Relaxed structures: CoPtAl2

The amount of Pd in CoPtAl2 was varied, by putting it in place of one Pt atom in cells of 32 and 16 atoms. In each cell the atoms and the lattice relaxed.

CoPtAl2 (P4/mmm), spin-polarized, relaxed in r2SCAN (VASP):
{"group": "P4/mmm", "cell": {"a": 2.965, "c": 5.883}, "sites": [["Al", "2g", 0, 0, 0.2727], ["Co", "1d", 0.5, 0.5, 0.5], ["Pt", "1c", 0.5, 0.5, 0]]}

Pd substituting for Pt in CoPtAl2 (P4/mmm), 12.5% Pd, spin-polarized, relaxed in PBE (VASP):
{"group": "I4/mmm", "cell": {"a": 8.461, "c": 11.809}, "sites": [["Al", "16n", 0, 0.2494, 0.1359], ["Al", "16n", 0, 0.2503, 0.3643], ["Co", "4d", 0, 0.5, 0.25], ["Co", "4e", 0, 0, 0.2514], ["Co", "8f", 0.25, 0.25, 0.25], ["Pd", "2a", 0, 0, 0], ["Pt", "2b", 0, 0, 0.5], ["Pt", "4c", 0, 0.5, 0], ["Pt", "8h", 0.2495, 0.2495, 0]]}

Pd substituting for Pt in CoPtAl2 (P4/mmm), 25% Pd, spin-polarized, relaxed in PBE (VASP):
{"group": "I4/mmm", "cell": {"a": 5.974, "c": 11.837}, "sites": [["Al", "16m", 0.2494, 0.2494, 0.3642], ["Co", "4d", 0, 0.5, 0.25], ["Co", "4e", 0, 0, 0.2487], ["Pd", "2b", 0, 0, 0.5], ["Pt", "2a", 0, 0, 0], ["Pt", "4c", 0, 0.5, 0]]}

Pd substituting for Pt in CoPtAl2 (P4/mmm), 25% Pd, spin-polarized, relaxed in r2SCAN (VASP):
{"group": "I4/mmm", "cell": {"a": 5.923, "c": 11.767}, "sites": [["Al", "16m", 0.2496, 0.2496, 0.3637], ["Co", "4d", 0, 0.5, 0.25], ["Co", "4e", 0, 0, 0.2492], ["Pd", "2b", 0, 0, 0.5], ["Pt", "2a", 0, 0, 0], ["Pt", "4c", 0, 0.5, 0]]}
